Relaxed structures: In3PAs2

The P and As atoms of In3PAs2 were arranged in different patterns on the sites that they share. All patterns used one cell of 12 atoms with 6 of these sites, and the atoms and the lattice relaxed.

In3PAs2 (P3m1), P3m1 order with 33% unlike pairs, relaxed in PBEsol (Quantum ESPRESSO):
{"group": "P3m1", "cell": {"a": 4.244, "c": 20.955}, "sites": [["As", "1a", 0, 0, 0.9582], ["As", "1c", "2/3", "1/3", 0.128], ["As", "1c", "2/3", "1/3", 0.4583], ["As", "1c", "2/3", "1/3", 0.7885], ["In", "1a", 0, 0, 0.1721], ["In", "1a", 0, 0, 0.5022], ["In", "1a", 0, 0, 0.8323], ["In", "1c", "2/3", "1/3", 0.0022], ["In", "1c", "2/3", "1/3", 0.3323], ["In", "1c", "2/3", "1/3", 0.6623], ["P", "1a", 0, 0, 0.294], ["P", "1a", 0, 0, 0.6242]]}

In3PAs2 (P3m1), P3m1 order with 17% unlike pairs, relaxed in PBEsol (Quantum ESPRESSO):
{"group": "P3m1", "cell": {"a": 4.244, "c": 20.957}, "sites": [["As", "1a", 0, 0, 0.6233], ["As", "1a", 0, 0, 0.9629], ["As", "1c", "2/3", "1/3", 0.4536], ["As", "1c", "2/3", "1/3", 0.7932], ["In", "1a", 0, 0, 0.1672], ["In", "1a", 0, 0, 0.4974], ["In", "1a", 0, 0, 0.8372], ["In", "1c", "2/3", "1/3", 0.007], ["In", "1c", "2/3", "1/3", 0.3275], ["In", "1c", "2/3", "1/3", 0.6673], ["P", "1a", 0, 0, 0.2893], ["P", "1c", "2/3", "1/3", 0.1288]]}
